Crystal record: VCr2AlB4 (Pmmm)

The starting structure is a calculated one, made by putting other elements into a structure from the Materials Project or the Crystallography Open Database and relaxing it with the learned potential PET-OMat.

r2SCAN: meta-GGA DFT (our DFT code), gave the structure
HSE06: hybrid DFT (our DFT code), relaxed for itself
PBEsol: plane-wave DFT (our DFT code), relaxed for itself
SevenNet-l3i5: machine-learned potential, relaxed for itself

Computing times, on virtual CPUs of a shared AMD EPYC server
Method | k-points | One run
r2SCAN (our DFT code) | 14×14×5 | 58 s on 1 CPU
PBEsol (our DFT code) | 14×14×5 | 36 s on 1 CPU
r2SCAN (our DFT code, second run) | 14×14×5 | 39 s on 1 CPU
MS1 (VASP) | 14×14×5 | not given
HSE06 (our DFT code) | 11×11×4 | 48 s on 4 CPUs
SevenNet-l3i5 | n/a | under 1 s on 1 CPU
PBEsol+DMFT (w2dynamics) | 12×12×4 | not given
One run is the wall time to compute the 8-atom cell from scratch, at fixed geometry with those k-points, plus any analysis of its bands, orbitals and charges, which differs between methods. DMFT's k-points and times are for primitive cells, which can have fewer atoms, and one run covers its bands and all the iterations of its loop.

The properties listed below are for a state with no moment on Cr. HSE06 tends to make a metal's bands too wide and its moments too large, so a GGA is often nearer to measurement. The density of states is a broadened average over interpolated bands, and can be 20% or more from the value at the Fermi level itself.

The crystal is orthorhombic (Pmmm). Its primitive cell in fractional coordinates:
a, b, c = 2.935, 2.943, 8.064 Å; α, β, γ = 90°, 90°, 90°
B 0 0.5 0.2238
B 0 0.5 0.7762
B 0.5 0.5 0.1084
B 0.5 0.5 0.8916
Al 0 0.5 0.5
V 0 0 0
Cr 0.5 0 0.2989
Cr 0.5 0 0.7011

Formation energy (eV/atom): r2SCAN gives −0.553, HSE06 gives −0.387, PBEsol gives −0.637, SevenNet-l3i5 gives −0.604
Volume per atom (Å³): r2SCAN gives 8.71, HSE06 gives 8.57, PBEsol gives 8.64, SevenNet-l3i5 gives 8.87
Bulk modulus (GPa): r2SCAN gives 261, HSE06 gives 273, PBEsol gives 260, SevenNet-l3i5 gives 247
Density of states at E_F (states/eV per atom): r2SCAN gives 0.35, HSE06 gives 0.24, PBEsol gives 0.37
Shear modulus (GPa): r2SCAN gives 215, HSE06 gives 221, PBEsol gives 210, SevenNet-l3i5 gives 127
Debye temperature from elasticity (K): r2SCAN gives 1009, HSE06 gives 1021, PBEsol gives 996, SevenNet-l3i5 gives 788

It has no band gap in r2SCAN, and the states at the Fermi level are mainly Cr d and V d. It has none in HSE06 either. All-electron PBEsol in the program Elk has no result, as it failed a test of convergence. Dynamical mean-field theory (PBEsol+DMFT in w2dynamics; U = 4.5 eV and J = 0.7 eV on Cr d; U = 4.9 eV and J = 0.64 eV on V d) describes the paramagnet at 600 K. Such results depend on U and J. The paramagnet is a Fermi liquid. It has a mass enhancement of 1.3 and no large unscreened d moment.

At 0 K, PBEsol finds no imaginary vibration at the zone centre.